Ba6NiCu (P-31c)

The starting structure is a calculated one from the Alexandria database (agm005796853).

The DFT code relaxed the cell in r2SCAN, with the DFT code's soft PAW datasets, plane waves to 500 eV, Gaussian smearing of 0.1 eV. A copy was also relaxed with the hybrid HSE06 and PBEsol.

Computing times, on virtual CPUs of a shared AMD EPYC server
Method | k-points | One run
r2SCAN | 5×5×2 | 88 s on 2 CPUs
PBEsol | 5×5×2 | 69 s on 1 CPU
r2SCAN (second run) | 5×5×2 | 46 s on 2 CPUs
HSE06 | 5×5×2 | 82 s on 12 CPUs
One run is the wall time to compute the 16-atom cell from scratch, at fixed geometry with those k-points, plus any analysis of its bands, orbitals and charges, which differs between methods.

The properties listed below are for a state with no moment on Ni. HSE06 tends to make a metal's bands too wide and its moments too large, so a GGA is often nearer to measurement. The density of states is a broadened average over interpolated bands, and can be 20% or more from the value at the Fermi level itself.

The crystal is trigonal (P-31c). Its primitive cell in extended XYZ format, in Å:
16
Lattice="7.8477 0 0 -3.9239 6.7963 0 0 0 15.0772" pbc="T T T"
Ni 0 0 0
Ni 0 0 7.539
Cu 0 4.531 3.769
Cu 3.924 2.265 11.308
Ba -1.216 2.202 1.833
Ba 5.14 4.594 13.244
Ba 2.625 4.642 1.833
Ba 1.299 2.155 13.244
Ba -1.408 6.749 1.833
Ba 5.332 0.048 13.244
Ba 1.408 6.749 5.705
Ba 2.515 0.048 9.372
Ba 1.216 2.202 5.705
Ba 2.708 4.594 9.372
Ba -2.625 4.642 5.705
Ba 6.549 2.155 9.372

At 0 K, PBEsol finds no imaginary vibration at the zone centre. In r2SCAN it is unstable against its elements.

Property | Method and value
Formation energy (eV/atom) | r2SCAN gives 0.041, HSE06 gives −0.002, PBEsol gives 0.029
Volume per atom (Å³) | r2SCAN gives 50.26, HSE06 gives 51.72, PBEsol gives 45.86
Bulk modulus (GPa) | r2SCAN gives 12, HSE06 gives 12, PBEsol gives 13
Density of states within 0.4 eV of E_F (states/eV per atom) | r2SCAN gives 0.94, HSE06 gives 0.79, PBEsol gives 0.95
Shear modulus (GPa) | r2SCAN gives 7, HSE06 gives 7, PBEsol gives 8
Debye temperature from elasticity (K) | r2SCAN gives 118, HSE06 gives 123, PBEsol gives 127

It has no band gap in r2SCAN. It has none in HSE06 either.